Relaxed structures: Hf3VN4

In Hf3VN4, one N atom in 16 (next to 5 Hf and 1 V) was replaced by B or C. All runs used one cell of 32 atoms, in which the atoms and the lattice relaxed.

Hf3VN4 (Cmmm), spin-polarized, relaxed in PBEsol:
{"group": "Cmmm", "cell": {"a": 6.215, "b": 8.84, "c": 3.147}, "sites": [["Hf", "2a", 0, 0, 0], ["Hf", "4f", 0.25, 0.25, 0.5], ["N", "4h", 0.2449, 0.5, 0.5], ["N", "4i", 0, 0.2517, 0], ["V", "2b", 0, 0.5, 0]]}

B substituting for N (next to 5 Hf and 1 V) in Hf3VN4 (Cmmm), 1 in 16, spin-polarized, relaxed in PBEsol:
{"group": "Fmm2", "cell": {"a": 6.315, "b": 12.493, "c": 17.721}, "sites": [["B", "4a", 0, 0, 0.3707], ["Hf", "4a", 0, 0, 0.498], ["Hf", "4a", 0, 0, 0.9993], ["Hf", "8c", 0, 0.249, 0.2497], ["Hf", "16e", 0.2475, 0.1258, 0.8752], ["Hf", "16e", 0.2496, 0.125, 0.6245], ["N", "4a", 0, 0, 0.1249], ["N", "4a", 0, 0, 0.6269], ["N", "4a", 0, 0, 0.874], ["N", "8c", 0, 0.2489, 0.3759], ["N", "8c", 0, 0.2499, 0.6244], ["N", "16e", 0.2476, 0.1282, 0.0004], ["N", "16e", 0.2483, 0.1233, 0.7496], ["V", "4a", 0, 0, 0.2523], ["V", "4a", 0, 0, 0.7512], ["V", "8c", 0, 0.2496, 0.502]]}

C substituting for N (next to 5 Hf and 1 V) in Hf3VN4 (Cmmm), 1 in 16, spin-polarized, relaxed in PBEsol:
{"group": "Fmm2", "cell": {"a": 6.307, "b": 12.458, "c": 17.698}, "sites": [["C", "4a", 0, 0, 0.3735], ["Hf", "4a", 0, 0, 0.4978], ["Hf", "4a", 0, 0, 0.9994], ["Hf", "8c", 0, 0.2493, 0.2498], ["Hf", "16e", 0.2488, 0.1244, 0.3748], ["Hf", "16e", 0.2492, 0.1249, 0.6246], ["N", "4a", 0, 0, 0.1257], ["N", "4a", 0, 0, 0.6257], ["N", "4a", 0, 0, 0.8738], ["N", "8c", 0, 0.2497, 0.3758], ["N", "8c", 0, 0.2497, 0.1245], ["N", "16e", 0.2468, 0.1278, 0.0001], ["N", "16e", 0.2489, 0.1229, 0.7497], ["V", "4a", 0, 0, 0.2539], ["V", "4a", 0, 0, 0.7501], ["V", "8c", 0, 0.2464, 0.5017]]}
